Ba2PdH4 (I4/mmm)

This crystal was modelled from Ca2PdH4 (I4/mmm) by replacing Ca by Ba.

Method
r2SCAN: meta-GGA DFT (VASP), gave the structure
HSE06: hybrid DFT (VASP), at the r2SCAN geometry
PBEsol: plane-wave DFT (Quantum ESPRESSO), relaxed for itself
MACE-MPA-0: machine-learned potential, relaxed for itself

Computing times, on virtual CPUs of a shared Intel Xeon server
Method | k-points | One run
r2SCAN (VASP) | 7×7×7 | not given
PBEsol (Quantum ESPRESSO) | 7×7×7 | 2.1 min on 1 CPU
HSE06 (VASP) | 8×8×8 | not given
MACE-MPA-0 | n/a | under 1 s on 1 CPU
One run is the wall time to compute the 7-atom cell from scratch, at fixed geometry with those k-points, plus any analysis of its bands, orbitals and charges, which differs between methods. HSE06 (VASP) takes its exact exchange from every second k-point along each axis.

Structure
The crystal is tetragonal (I4/mmm). Its primitive cell in POSCAR format:
Ba2PdH4
1.0
0 -4.0848 0
-4.0848 0 0
2.0424 -2.0424 -7.455
H Ba Pd
4 2 1
Direct
0.75 0.75 0.5
0.25 0.25 0.5
0.112 0.888 0.776
0.888 0.112 0.224
0.3579 0.6421 0.2842
0.6421 0.3579 0.7158
0 0 0

Ba has 8 H at 2.60 to 2.92 Å.

Properties
Band gap (eV): r2SCAN gives 1.75, HSE06 gives 2.15, PBEsol gives 1.53
Formation energy (eV/atom): r2SCAN gives −0.621, PBEsol gives −0.548, MACE-MPA-0 gives −0.562
Volume per atom (Å³): r2SCAN gives 17.77, PBEsol gives 16.93, MACE-MPA-0 gives 17.95
Bulk modulus (GPa): PBEsol gives 34
Harmonic-mean electron mass (m_e): r2SCAN gives 0.646, PBEsol gives 0.568
Harmonic-mean hole mass (m_e): r2SCAN gives 1.92
Shear modulus (GPa): PBEsol gives 13
Debye temperature from elasticity (K): PBEsol gives 199

In r2SCAN the gap is indirect; the valence edge is mainly Pd d.

Stability
At 0 K, r2SCAN finds no imaginary vibration at the zone centre, though MACE-MPA-0 finds almost no stiffness against one strain.